Relaxed structures: Si3Ge

In Si3Ge, a fraction x of the Si atoms was replaced by C. Every composition used one cell of 8 atoms with 6 of these sites, and the atoms and the lattice relaxed.

Si2GeC (I212121), relaxed in PBEsol (VASP):
{"group": "I2_12_12_1", "cell": {"a": 4.981, "b": 5.046, "c": 9.694}, "sites": [["C", "4c", 0, 0.25, 0.1182], ["Ge", "4a", 0.1902, 0, 0.25], ["Si", "4b", 0.25, 0.4338, 0], ["Si", "4c", 0, 0.25, 0.62]]}

Si3Ge2C3 (Fmm2), relaxed in PBEsol (VASP):
{"group": "Fmm2", "cell": {"a": 6.664, "b": 6.746, "c": 9.367}, "sites": [["C", "4a", 0, 0, 0.9915], ["C", "8b", 0.25, 0.25, 0.2567], ["Ge", "8d", 0.2231, 0, 0.135], ["Si", "4a", 0, 0, 0.4951], ["Si", "8c", 0, 0.221, 0.865]]}

SiGe2C5 (I-42m), relaxed in PBEsol (VASP):
{"group": "I-42m", "cell": {"a": 4.275, "c": 8.526}, "sites": [["C", "2b", 0, 0, 0.5], ["C", "8i", 0.2178, 0.2178, 0.3916], ["Ge", "4d", 0, 0.5, 0.25], ["Si", "2a", 0, 0, 0]]}

GeC3 (P-4m2), relaxed in PBEsol (VASP):
{"group": "P-4m2", "cell": {"a": 2.838, "c": 4.227}, "sites": [["C", "1a", 0, 0, 0], ["C", "2g", 0, 0.5, 0.7996], ["Ge", "1c", 0.5, 0.5, 0.5]]}
